Relaxed structures: Nb5Se4

In Nb5Se4, one Se atom in 12 was replaced by N or Br. All runs used one cell of 27 atoms, in which the atoms and the lattice relaxed.

Nb5Se4 (I4/m), relaxed in HISS:
{"group": "I4/m", "cell": {"a": 9.858, "c": 3.411}, "sites": [["Nb", "2a", 0, 0, 0], ["Nb", "8h", 0.1271, 0.1965, 0.5], ["Se", "8h", 0.0586, 0.7194, 0]]}

N substituting for Se in Nb5Se4 (I4/m), 1 in 12, relaxed in r2SCAN:
27
Lattice="-4.9708 -4.9087 5.1295 -4.9768 4.9153 -5.1295 -4.9708 -4.9087 -5.1295" pbc="T T T"
Se -9.384 -2.802 -6.839
N -7.823 0.489 -6.839
Nb -7.993 -1.137 -5.294
Se -12.064 -4.364 -5.108
Se -5.508 -2.093 -5.133
Nb -11.215 -1.912 -5.117
Nb -6.888 -3.615 -3.447
Se -9.343 -2.741 -3.433
Nb -9.93 0.009 -3.409
Se -7.094 0.544 -3.442
Nb -6.244 2.997 -3.432
Nb -12.964 -6.046 -3.255
Nb -3.579 -3.088 -3.305
Nb -8.644 -7.928 -1.71
Se -7.784 -5.457 -1.71
Nb -5.054 -4.918 -1.71
Se -5.513 -2.144 -1.71
Nb -11.223 -1.956 -1.71
Nb -7.968 -1.266 -1.71
Nb -1.899 1.29 -1.71
Nb -3.579 -3.088 -0.115
Nb -6.888 -3.615 0.027
Se -9.343 -2.741 0.014
Se -2.777 -0.573 -0.005
Nb -9.93 0.009 -0.011
Se -7.748 -5.482 1.715
Se -5.508 -2.093 1.713

N substituting for Se in Nb5Se4 (I4/m), 1 in 12, relaxed in PBEsol:
27
Lattice="-4.9237 -4.8626 5.0599 -4.9365 4.876 -5.0599 -4.9237 -4.8626 -5.0599" pbc="T T T"
Se -9.293 -2.775 -6.747
N -7.751 0.5 -6.747
Nb -7.91 -1.117 -5.212
Se -5.452 -2.061 -5.065
Nb -11.108 -1.894 -5.057
Se -11.942 -4.321 -5.044
Nb -6.833 -3.583 -3.406
Se -9.266 -2.724 -3.39
Nb -9.84 0.008 -3.362
Se -7.018 0.542 -3.389
Nb -6.184 2.968 -3.376
Nb -3.565 -3.046 -3.281
Nb -12.834 -5.979 -3.221
Nb -8.564 -7.846 -1.687
Se -7.718 -5.396 -1.687
Nb -5 -4.862 -1.687
Se -5.46 -2.109 -1.687
Nb -11.125 -1.952 -1.687
Nb -7.895 -1.247 -1.687
Nb -1.894 1.268 -1.687
Nb -3.565 -3.046 -0.092
Nb -6.833 -3.583 0.033
Se -9.266 -2.724 0.017
Se -2.76 -0.567 -0.005
Nb -9.84 0.008 -0.012
Se -7.683 -5.429 1.691
Se -5.452 -2.061 1.692

Br substituting for Se in Nb5Se4 (I4/m), 1 in 12, relaxed in r2SCAN:
27
Lattice="-4.9916 -5.0147 5.1636 -4.9469 4.9702 -5.1636 -4.9916 -5.0147 -5.1636" pbc="T T T"
Se -9.399 -2.823 -6.885
Br -6.658 0.426 -6.885
Nb -5.016 -4.998 -5.155
Nb -8.017 -1.272 -5.206
Se -12.149 -4.46 -5.145
Se -5.543 -2.252 -5.124
Nb -11.255 -1.997 -5.133
Se -9.365 -2.781 -3.465
Se -7.158 0.555 -3.461
Nb -6.263 3.017 -3.473
Nb -13.009 -6.287 -3.4
Nb -6.961 -3.764 -3.436
Nb -3.701 -3.116 -3.351
Nb -8.714 -8.082 -1.721
Se -7.835 -5.617 -1.721
Nb -5.066 -5.032 -1.721
Se -5.594 -2.246 -1.721
Nb -11.216 -1.912 -1.721
Nb -8.005 -1.275 -1.721
Nb -1.939 1.268 -1.721
Nb -3.701 -3.116 -0.091
Nb -6.961 -3.764 -0.006
Se -9.365 -2.781 0.023
Se -2.848 -0.59 -0.003
Se -7.839 -5.605 1.725
Nb -5.016 -4.998 1.713
Se -5.543 -2.252 1.681

Br substituting for Se in Nb5Se4 (I4/m), 1 in 12, relaxed in PBEsol:
27
Lattice="-4.9606 -4.9613 5.0901 -4.9131 4.9143 -5.0901 -4.9606 -4.9613 -5.0901" pbc="T T T"
Se -9.335 -2.809 -6.787
Br -6.724 0.45 -6.787
Nb -4.976 -4.946 -5.082
Se -12.055 -4.423 -5.079
Se -5.501 -2.209 -5.059
Nb -11.167 -1.989 -5.073
Nb -7.956 -1.275 -5.106
Nb -12.917 -6.236 -3.377
Nb -6.92 -3.725 -3.392
Se -9.314 -2.781 -3.41
Se -7.095 0.539 -3.405
Nb -6.207 2.973 -3.411
Nb -3.685 -3.063 -3.322
Nb -8.659 -7.98 -1.697
Se -7.787 -5.543 -1.697
Nb -5.021 -4.977 -1.697
Se -5.546 -2.212 -1.697
Nb -11.136 -1.913 -1.697
Nb -7.948 -1.267 -1.697
Nb -1.935 1.249 -1.697
Nb -3.685 -3.063 -0.071
Nb -6.92 -3.725 -0.001
Se -9.314 -2.781 0.016
Se -2.828 -0.582 -0.003
Se -7.788 -5.543 1.7
Nb -4.976 -4.946 1.688
Se -5.501 -2.209 1.665

Br substituting for Se in Nb5Se4 (I4/m), 1 in 12, relaxed in HSE06:
27
Lattice="-4.9634 -4.9837 5.1176 -4.9167 4.9372 -5.1176 -4.9634 -4.9837 -5.1176" pbc="T T T"
Se -9.335 -2.805 -6.824
Br -6.704 0.447 -6.824
Nb -4.985 -4.967 -5.112
Se -12.076 -4.438 -5.108
Se -5.509 -2.228 -5.084
Nb -11.184 -2.002 -5.092
Nb -7.966 -1.277 -5.134
Nb -12.929 -6.261 -3.395
Nb -6.929 -3.734 -3.414
Se -9.319 -2.78 -3.425
Se -7.113 0.546 -3.421
Nb -6.221 2.982 -3.437
Nb -3.674 -3.09 -3.319
Nb -8.657 -8.015 -1.706
Se -7.774 -5.574 -1.706
Nb -5.035 -5.003 -1.706
Se -5.556 -2.236 -1.706
Nb -11.146 -1.909 -1.706
Nb -7.945 -1.272 -1.706
Nb -1.931 1.261 -1.706
Nb -3.674 -3.09 -0.093
Nb -6.929 -3.734 0.002
Se -9.319 -2.78 0.014
Se -2.821 -0.587 0
Se -7.785 -5.571 1.706
Nb -4.985 -4.967 1.7
Se -5.509 -2.228 1.672
